Relaxed structures: Zr2CSn

In Zr2CSn, one C atom in 8 was replaced by B or Cl. All runs used one cell of 32 atoms, in which the atoms and the lattice relaxed.

B substituting for C in Zr2CSn (P63/mmc), 1 in 8, relaxed in r2SCAN:
{"group": "P-3m1", "cell": {"a": 6.781, "c": 14.665}, "sites": [["B", "1a", 0, 0, 0], ["C", "1b", 0, 0, 0.5], ["C", "3e", 0, 0.5, 0], ["C", "3f", 0, 0.5, 0.5], ["Sn", "2d", "1/3", "2/3", 0.2514], ["Sn", "6i", 0.1672, 0.3344, 0.7499], ["Zr", "2d", "1/3", "2/3", 0.5842], ["Zr", "2d", "1/3", "2/3", 0.9155], ["Zr", "6i", 0.1665, 0.333, 0.4155], ["Zr", "6i", 0.1691, 0.3383, 0.0859]]}

Cl substituting for C in Zr2CSn (P63/mmc), 1 in 8, relaxed in r2SCAN:
{"group": "P-3m1", "cell": {"a": 6.782, "c": 14.761}, "sites": [["C", "1b", 0, 0, 0.5], ["C", "3e", 0, 0.5, 0], ["C", "3f", 0, 0.5, 0.5], ["Cl", "1a", 0, 0, 0], ["Sn", "2d", "1/3", "2/3", 0.2557], ["Sn", "6i", 0.167, 0.334, 0.7486], ["Zr", "2d", "1/3", "2/3", 0.5843], ["Zr", "2d", "1/3", "2/3", 0.9134], ["Zr", "6i", 0.1665, 0.3329, 0.4159], ["Zr", "6i", 0.18, 0.36, 0.0915]]}

Cl substituting for C in Zr2CSn (P63/mmc), 1 in 8, relaxed in PBE:
{"group": "P-3m1", "cell": {"a": 6.784, "c": 14.828}, "sites": [["C", "1b", 0, 0, 0.5], ["C", "3e", 0, 0.5, 0], ["C", "3f", 0, 0.5, 0.5], ["Cl", "1a", 0, 0, 0], ["Sn", "2d", "1/3", "2/3", 0.2556], ["Sn", "6i", 0.1671, 0.3342, 0.7486], ["Zr", "2d", "1/3", "2/3", 0.5838], ["Zr", "2d", "1/3", "2/3", 0.9138], ["Zr", "6i", 0.1664, 0.3329, 0.4162], ["Zr", "6i", 0.1796, 0.3593, 0.0909]]}
